Relaxed structures: FeNi4

In FeNi4, one Ni atom in 28 (next to 3 Fe and 9 Ni) was replaced by Co, Cu or Au. All runs used one cell of 35 atoms, in which the atoms and the lattice relaxed.

FeNi4 (R-3m), spin-polarized, relaxed in r2SCAN:
{"group": "R-3m", "cell": {"a": 2.477, "c": 30.437}, "sites": [["Fe", "3b", 0, 0, 0.5], ["Ni", "6c", 0, 0, 0.0993], ["Ni", "6c", 0, 0, 0.3005]]}

FeNi4 (R-3m), spin-polarized, relaxed in PBEsol:
{"group": "R-3m", "cell": {"a": 2.457, "c": 30.223}, "sites": [["Fe", "3b", 0, 0, 0.5], ["Ni", "6c", 0, 0, 0.0999], ["Ni", "6c", 0, 0, 0.3003]]}

Co substituting for Ni (next to 3 Fe and 9 Ni) in FeNi4 (R-3m), 1 in 28, spin-polarized, relaxed in r2SCAN:
{"group": "R3", "cell": {"a": 6.559, "c": 30.41}, "sites": [["Co", "3a", 0, 0, 0.0996], ["Fe", "3a", 0, 0, 0.4997], ["Fe", "9b", 0.0479, 0.2384, 0.167], ["Fe", "9b", 0.1423, 0.7139, 0.4998], ["Ni", "3a", 0, 0, 0.3006], ["Ni", "3a", 0, 0, 0.6997], ["Ni", "3a", 0, 0, 0.9005], ["Ni", "9b", 0.0469, 0.2394, 0.7659], ["Ni", "9b", 0.0475, 0.238, 0.9673], ["Ni", "9b", 0.048, 0.238, 0.366], ["Ni", "9b", 0.048, 0.2382, 0.5672], ["Ni", "9b", 0.1406, 0.7126, 0.0991], ["Ni", "9b", 0.1431, 0.7146, 0.9008], ["Ni", "9b", 0.1433, 0.7141, 0.6997], ["Ni", "9b", 0.1435, 0.7147, 0.3006]]}

Co substituting for Ni (next to 3 Fe and 9 Ni) in FeNi4 (R-3m), 1 in 28, spin-polarized, relaxed in PBEsol:
{"group": "R3", "cell": {"a": 6.499, "c": 30.206}, "sites": [["Co", "3a", 0, 0, 0.9003], ["Fe", "3a", 0, 0, 0.5002], ["Fe", "9b", 0.0477, 0.8095, 0.1668], ["Fe", "9b", 0.1434, 0.4291, 0.4998], ["Ni", "3a", 0, 0, 0.0999], ["Ni", "3a", 0, 0, 0.3001], ["Ni", "3a", 0, 0, 0.6997], ["Ni", "9b", 0.0467, 0.8077, 0.5669], ["Ni", "9b", 0.0475, 0.8099, 0.9668], ["Ni", "9b", 0.0477, 0.8098, 0.3664], ["Ni", "9b", 0.0478, 0.8096, 0.7665], ["Ni", "9b", 0.1416, 0.4272, 0.9001], ["Ni", "9b", 0.1429, 0.4286, 0.6997], ["Ni", "9b", 0.1431, 0.4286, 0.1], ["Ni", "9b", 0.1433, 0.4286, 0.3004]]}

Cu substituting for Ni (next to 3 Fe and 9 Ni) in FeNi4 (R-3m), 1 in 28, spin-polarized, relaxed in r2SCAN:
{"group": "R3", "cell": {"a": 6.56, "c": 30.46}, "sites": [["Cu", "3a", 0, 0, 0.9018], ["Fe", "3a", 0, 0, 0.4995], ["Fe", "9b", 0.0467, 0.8087, 0.1666], ["Fe", "9b", 0.1419, 0.4276, 0.4999], ["Ni", "3a", 0, 0, 0.0994], ["Ni", "3a", 0, 0, 0.3006], ["Ni", "3a", 0, 0, 0.6992], ["Ni", "9b", 0.0473, 0.811, 0.5672], ["Ni", "9b", 0.0474, 0.8097, 0.766], ["Ni", "9b", 0.0483, 0.8102, 0.3662], ["Ni", "9b", 0.0486, 0.8085, 0.9676], ["Ni", "9b", 0.1425, 0.429, 0.3004], ["Ni", "9b", 0.143, 0.4284, 0.0991], ["Ni", "9b", 0.1432, 0.431, 0.9007], ["Ni", "9b", 0.1433, 0.429, 0.6995]]}

Cu substituting for Ni (next to 3 Fe and 9 Ni) in FeNi4 (R-3m), 1 in 28, spin-polarized, relaxed in PBEsol:
{"group": "R3", "cell": {"a": 6.504, "c": 30.239}, "sites": [["Cu", "3a", 0, 0, 0.9011], ["Fe", "3a", 0, 0, 0.4998], ["Fe", "9b", 0.0467, 0.8087, 0.1666], ["Fe", "9b", 0.1415, 0.4274, 0.4997], ["Ni", "3a", 0, 0, 0.1], ["Ni", "3a", 0, 0, 0.3003], ["Ni", "3a", 0, 0, 0.6995], ["Ni", "9b", 0.0472, 0.8107, 0.5667], ["Ni", "9b", 0.0475, 0.8096, 0.7665], ["Ni", "9b", 0.0481, 0.8084, 0.9674], ["Ni", "9b", 0.0483, 0.81, 0.3664], ["Ni", "9b", 0.1423, 0.4287, 0.3002], ["Ni", "9b", 0.1428, 0.4284, 0.0998], ["Ni", "9b", 0.1431, 0.4288, 0.6998], ["Ni", "9b", 0.1431, 0.4306, 0.9001]]}

Au substituting for Ni (next to 3 Fe and 9 Ni) in FeNi4 (R-3m), 1 in 28, spin-polarized, relaxed in r2SCAN:
{"group": "R3", "cell": {"a": 6.597, "c": 30.649}, "sites": [["Au", "3a", 0, 0, 0.0984], ["Fe", "3a", 0, 0, 0.5006], ["Fe", "9b", 0.0481, 0.2431, 0.1686], ["Fe", "9b", 0.1414, 0.7125, 0.5004], ["Ni", "3a", 0, 0, 0.3007], ["Ni", "3a", 0, 0, 0.6989], ["Ni", "3a", 0, 0, 0.9005], ["Ni", "9b", 0.0397, 0.2276, 0.7661], ["Ni", "9b", 0.0464, 0.2375, 0.3659], ["Ni", "9b", 0.0472, 0.2377, 0.9668], ["Ni", "9b", 0.0491, 0.2383, 0.5678], ["Ni", "9b", 0.1368, 0.7158, 0.6972], ["Ni", "9b", 0.1429, 0.7143, 0.9012], ["Ni", "9b", 0.1445, 0.7162, 0.3002], ["Ni", "9b", 0.1463, 0.708, 0.0995]]}

Au substituting for Ni (next to 3 Fe and 9 Ni) in FeNi4 (R-3m), 1 in 28, spin-polarized, relaxed in PBEsol:
{"group": "R3", "cell": {"a": 6.545, "c": 30.409}, "sites": [["Au", "3a", 0, 0, 0.0989], ["Fe", "3a", 0, 0, 0.5005], ["Fe", "9b", 0.0484, 0.2434, 0.1686], ["Fe", "9b", 0.1413, 0.7123, 0.5004], ["Ni", "3a", 0, 0, 0.3005], ["Ni", "3a", 0, 0, 0.6993], ["Ni", "3a", 0, 0, 0.8999], ["Ni", "9b", 0.04, 0.2286, 0.7667], ["Ni", "9b", 0.0459, 0.2376, 0.3662], ["Ni", "9b", 0.0474, 0.2377, 0.9665], ["Ni", "9b", 0.0492, 0.2385, 0.5671], ["Ni", "9b", 0.1372, 0.7156, 0.6975], ["Ni", "9b", 0.143, 0.7143, 0.9006], ["Ni", "9b", 0.145, 0.7166, 0.2999], ["Ni", "9b", 0.1455, 0.7079, 0.1001]]}
